Relaxed structures: Nb2AlN3

Films of Nb2AlN3 with (100) faces were cut to different thicknesses. Each has the bulk's composition, and bare surfaces. Indices refer to the conventional cell of the ordered crystal (C2/m). The in-plane lattice was held at the bulk's, and all atoms relaxed.

The (100) surface of Nb2AlN3 (C2/m), 4.7 Å film, relaxed in PBEsol:
12
Lattice="8.5521 0 0 0 2.9444 0 0 0 16.3566" pbc="T T F"
Al 0.104 1.472 6.525
N 2.233 1.472 6.664
N 6.527 1.472 6.665
Nb 4.38 1.472 6.839
N 0.104 0 7.909
Nb 2.242 0 8.178
Nb 6.518 0 8.178
N 4.38 0 8.448
Nb 0.104 1.472 9.518
N 2.251 1.472 9.692
N 6.509 1.472 9.692
Al 4.38 1.472 9.832

The (100) surface of Nb2AlN3 (C2/m), 9.3 Å film, relaxed in PBEsol:
24
Lattice="8.5521 0 0 0 2.9444 0 0 0 21.0251" pbc="T T F"
N 1.984 1.472 6.672
N 6.675 1.472 6.668
Al 0.06 1.472 6.834
Nb 4.282 1.472 6.775
Nb 2.334 0 8.041
Nb 6.373 0 8.046
N 0.071 0 8.102
N 4.356 0 8.365
N 6.341 1.472 9.691
Nb 0.019 1.472 9.819
N 2.334 1.472 9.824
Al 4.366 1.472 9.859
Al 2.36 0 11.166
N 4.392 0 11.201
Nb 6.707 0 11.206
N 0.384 0 11.334
N 2.369 1.472 12.66
N 6.654 1.472 12.923
Nb 0.353 1.472 12.979
Nb 4.391 1.472 12.984
Al 6.665 0 14.191
Nb 2.443 0 14.251
N 0.05 0 14.357
N 4.741 0 14.353

The (100) surface of Nb2AlN3 (C2/m), 14.0 Å film, relaxed in PBEsol:
36
Lattice="8.5521 0 0 0 2.9444 0 0 0 25.6936" pbc="T T F"
N 2.018 1.472 6.675
N 6.638 1.472 6.695
Al 0.038 1.472 6.772
Nb 4.463 1.472 6.789
Nb 2.348 0 8.004
N 0.11 0 8.067
Nb 6.453 0 8.187
N 4.367 0 8.383
Nb 0.021 1.472 9.772
N 2.301 1.472 9.799
Al 4.341 1.472 9.831
N 6.338 1.472 9.796
Al 2.341 0 11.194
N 4.35 0 11.166
N 0.334 0 11.289
Nb 6.609 0 11.342
N 2.347 1.472 12.614
Nb 0.208 1.472 12.847
Nb 4.484 1.472 12.847
N 6.62 1.472 13.08
N 0.082 0 14.405
Nb 2.359 0 14.351
N 4.617 0 14.528
Al 6.626 0 14.5
Nb 0.394 1.472 15.921
N 2.63 1.472 15.898
Al 4.627 1.472 15.863
N 6.666 1.472 15.894
N 4.6 0 17.311
Nb 2.514 0 17.507
N 0.306 0 17.627
Nb 6.62 0 17.69
Al 0.377 1.472 18.921
Nb 4.504 1.472 18.905
N 2.329 1.472 18.999
N 6.95 1.472 19.019
